SnGe7Si4 (P1)

SnGe7Si4 was modelled from Ge2Si (Imma; itself made from Ge by substitution) by replacing 12.5% of the Ge by Sn in an ordered pattern.

How was it computed?
The geometry is from r2SCAN (500 eV cutoff). Single-point runs followed with the hybrid HISS+SOC. Values from the hybrid HSE06 and PBEsol follow a separate relaxation.

Computing times, on virtual CPUs of a shared AMD EPYC server
Method | k-points | One run
r2SCAN | 6×5×6 | 2.3 min on 2 CPUs
PBEsol | 6×5×6 | 4 min on 1 CPU
HISS+SOC | 3×3×3 | 3.8 min on 6 CPUs
HSE06 | 6×5×6 | 1.9 min on 8 CPUs
One run is the wall time to compute the 12-atom cell from scratch, at fixed geometry with those k-points, plus any analysis of its bands, orbitals and charges, which differs between methods.

HISS is a doubly range-separated hybrid on PBE, with exact exchange only at middle range.

Where are the atoms?
The crystal is triclinic, P1 (No. 1), with a = 6.937 Å, b = 6.937 Å, c = 6.937 Å, α = 70.5°, β = 60.0°, γ = 80.4°. Its sites are Si (0.501, 0.567, 0.815), (0.481, 0.070, 0.332), (0.502, 0.935, 0.684), (0.495, 0.434, 0.187); Sn (0.828, 0.940, 0.025); Ge (0.827, 0.439, 0.525), (0.171, 0.563, 0.475), (0.192, 0.064, 0.972), (0.828, 0.066, 0.630), (0.828, 0.543, 0.151), (0.177, 0.439, 0.851), (0.171, 0.940, 0.354).

What is known of its stability?
At 0 K, r2SCAN finds no imaginary vibration at the zone centre. In r2SCAN it is unstable against its elements.

What does the calculation predict?
Property | Method and value
Band gap (eV) | r2SCAN gives 0.58, HSE06 gives 0.88, PBEsol gives 0.25, HISS+SOC gives 1.04
Formation energy (eV/atom) | r2SCAN gives 0.035, HSE06 gives 0.038, PBEsol gives 0.032
Volume per atom (Å³) | r2SCAN gives 22.71, HSE06 gives 22.76, PBEsol gives 22.63
Harmonic-mean hole mass (m_e) | r2SCAN gives 0.11, HSE06 gives 0.13